Orthorhombic SrCaGe2O6 from first principles

This crystal was derived from CaGeO3 (Pnma) by replacing 50% of the Ca by Sr in an ordered pattern.

Method
PBEsol: plane-wave DFT (GPAW), gave the structure
HSE06: hybrid DFT (VASP), at the PBEsol geometry
MACE-MPA-0: machine-learned potential, relaxed for itself

Computing times, on virtual CPUs of a shared Intel Xeon server
Method | k-points | One run
PBEsol (GPAW) | 4×3×4 | 5.4 min on 4 CPUs
r2SCAN (VASP) | 4×3×4 | not given
MGGAC (VASP) | 4×3×4 | not given
ωB97X (VASP) | 2×2×2 | not given
HSE06 (VASP) | 2×2×2 | not given
MACE-MPA-0 | n/a | under 1 s on 1 CPU
One run is the wall time to compute the 20-atom cell from scratch, at fixed geometry with those k-points, plus any analysis of its bands, orbitals and charges, which differs between methods.

Structure
data_SrCaGe2O6
_symmetry_space_group_name_H-M 'Pmn21'
_symmetry_Int_Tables_number 31
_cell_length_a 7.554
_cell_length_b 5.351
_cell_length_c 5.356
_cell_angle_alpha 90
_cell_angle_beta 90
_cell_angle_gamma 90
loop_
_atom_site_label
_atom_site_fract_x
_atom_site_fract_y
_atom_site_fract_z
O1 0 0.7457 0.9339
O2 0 0.2386 0.5454
O3 0.2159 0.5321 0.283
O4 0.2253 0.0195 0.2303
Sr1 0 0.2632 0.0018
Ca1 0 0.7837 0.4928
Ge1 0.2502 0.2528 0.4998

Properties
Property | PBEsol | HSE06 | MACE-MPA-0
Band gap (eV) | 1.60 | 3.13 | n/a
Formation energy (eV/atom) | −2.326 | n/a | −2.355
Volume per atom (Å³) | 10.82 | n/a | 11.15
Bulk modulus (GPa) | n/a | n/a | 160

In PBEsol the gap is direct; the valence edge is mainly O p; the conduction edge is mainly Ge s and O p. ωB97X typically makes a semiconductor's gap 4.2 eV too wide. The hybrid ωB97X in the program VASP disagrees on the band gap, giving 8.21 eV.

Stability
At 0 K, MACE-MPA-0 finds no imaginary vibration in a supercell of 80 atoms. Its PBEsol energy of mixing from CaGeO3 and SrGeO3 in the Pnma structure is +13 meV/atom.